Relaxed structures: B4N3P

Shear strain was applied to B4N3P between [010] and [100]. The strain is the decrease of the right angle between them, in hundredths of a radian. Indices refer to the conventional cell of the ordered crystal (Cm). On the hexagonal axes of the simpler crystal in which N and P aren't told apart, [010] is of the type <11-20> and [100] is of the type <10-12>. Only the atoms relaxed in the strained cells.

B4N3P (Cm), relaxed in r2SCAN (VASP):
{"group": "Cm", "cell": {"a": 10.235, "b": 2.714, "c": 4.762, "beta": 117.5}, "sites": [["B", "2a", 0.0176, 0, 0.3464], ["B", "2a", 0.2331, 0, 0.8692], ["B", "2a", 0.2482, 0.5, 0.4429], ["B", "2a", 0.4985, 0, 0.8301], ["N", "2a", 0.0568, 0, 0.7237], ["N", "2a", 0.0723, 0.5, 0.246], ["N", "2a", 0.3106, 0, 0.6489], ["P", "2a", 0.3129, 0.5, 0.1428]]}

B4N3P (Cm), +1.2% shear strain between [010] and [100], relaxed in r2SCAN (VASP):
8
Lattice="2.714 0.0163 0 0.0132 2.1984 4.2243 -1.3745 -2.9272 4.2236" pbc="T T T"
B 1.356 0.366 0.718
B -0.01 -1.352 2.353
P 0.002 -0.03 3.621
B 1.36 -0.238 4.776
N 1.349 -1.722 5.391
N 1.363 1.04 5.707
B 1.35 -1.294 6.985
N -0.006 -0.521 7.409

B4N3P (Cm), +1.2% shear strain between [010] and [100], relaxed in PBEsol (VASP):
8
Lattice="2.7045 0.0162 0 0.0132 2.1932 4.211 -1.3697 -2.9213 4.2108" pbc="T T T"
B 1.351 0.364 0.711
B -0.01 -1.351 2.339
P 0.002 -0.029 3.607
B 1.355 -0.243 4.772
N 1.343 -1.721 5.377
N 1.358 1.038 5.689
B 1.345 -1.286 6.96
N -0.006 -0.519 7.389

B4N3P (Cm), +1.2% shear strain between [010] and [100], relaxed in PBE (SIESTA):
8
Lattice="2.7258 0.0163 0 0.0133 2.2082 4.2462 -1.3805 -2.942 4.2463" pbc="T T T"
B 1.362 0.37 0.719
B -0.01 -1.363 2.36
P 0.002 -0.031 3.638
B 1.365 -0.242 4.811
N 1.354 -1.731 5.423
N 1.369 1.043 5.737
B 1.356 -1.298 7.018
N -0.006 -0.524 7.449

B4N3P (Cm), +2.4% shear strain between [010] and [100], relaxed in r2SCAN (VASP):
8
Lattice="2.714 0.0325 0 0.0264 2.1984 4.2243 -1.3921 -2.9353 4.2236" pbc="T T T"
B 1.354 0.374 0.717
B -0.021 -1.352 2.353
P 0.004 -0.031 3.621
B 1.362 -0.229 4.776
N 1.34 -1.713 5.392
N 1.369 1.048 5.707
B 1.342 -1.286 6.985
N -0.011 -0.521 7.41

B4N3P (Cm), +2.4% shear strain between [010] and [100], relaxed in PBEsol (VASP):
8
Lattice="2.7045 0.0325 0 0.0263 2.1932 4.211 -1.3872 -2.9294 4.2108" pbc="T T T"
B 1.351 0.372 0.711
B -0.02 -1.351 2.339
P 0.004 -0.029 3.607
B 1.357 -0.235 4.772
N 1.334 -1.713 5.377
N 1.364 1.046 5.688
B 1.339 -1.278 6.96
N -0.012 -0.518 7.39

B4N3P (Cm), +2.4% shear strain between [010] and [100], relaxed in PBE (SIESTA):
8
Lattice="2.7258 0.0327 0 0.0265 2.2082 4.2462 -1.3982 -2.9501 4.2463" pbc="T T T"
B 1.361 0.377 0.719
B -0.021 -1.363 2.36
P 0.004 -0.031 3.638
B 1.368 -0.234 4.811
N 1.345 -1.722 5.423
N 1.375 1.051 5.737
B 1.349 -1.29 7.018
N -0.012 -0.524 7.449

B4N3P (Cm), +3.6% shear strain between [010] and [100], relaxed in r2SCAN (VASP):
8
Lattice="2.714 0.0488 0 0.0396 2.1984 4.2243 -1.4096 -2.9435 4.2236" pbc="T T T"
B 1.352 0.382 0.717
B -0.031 -1.353 2.353
P 0.006 -0.031 3.62
B 1.365 -0.221 4.776
N 1.332 -1.704 5.393
N 1.375 1.056 5.706
B 1.335 -1.279 6.984
N -0.017 -0.521 7.41

B4N3P (Cm), +3.6% shear strain between [010] and [100], relaxed in PBEsol (VASP):
8
Lattice="2.7045 0.0487 0 0.0395 2.1932 4.211 -1.4047 -2.9375 4.2108" pbc="T T T"
B 1.35 0.379 0.711
B -0.03 -1.351 2.339
P 0.006 -0.03 3.607
B 1.359 -0.226 4.772
N 1.325 -1.703 5.378
N 1.369 1.054 5.688
B 1.332 -1.27 6.961
N -0.017 -0.518 7.391

B4N3P (Cm), +3.6% shear strain between [010] and [100], relaxed in PBE (SIESTA):
8
Lattice="2.7258 0.049 0 0.0398 2.2082 4.2462 -1.4158 -2.9583 4.2463" pbc="T T T"
B 1.36 0.385 0.718
B -0.031 -1.363 2.36
P 0.006 -0.032 3.638
B 1.37 -0.226 4.811
N 1.336 -1.712 5.424
N 1.38 1.059 5.736
B 1.342 -1.282 7.018
N -0.017 -0.524 7.45
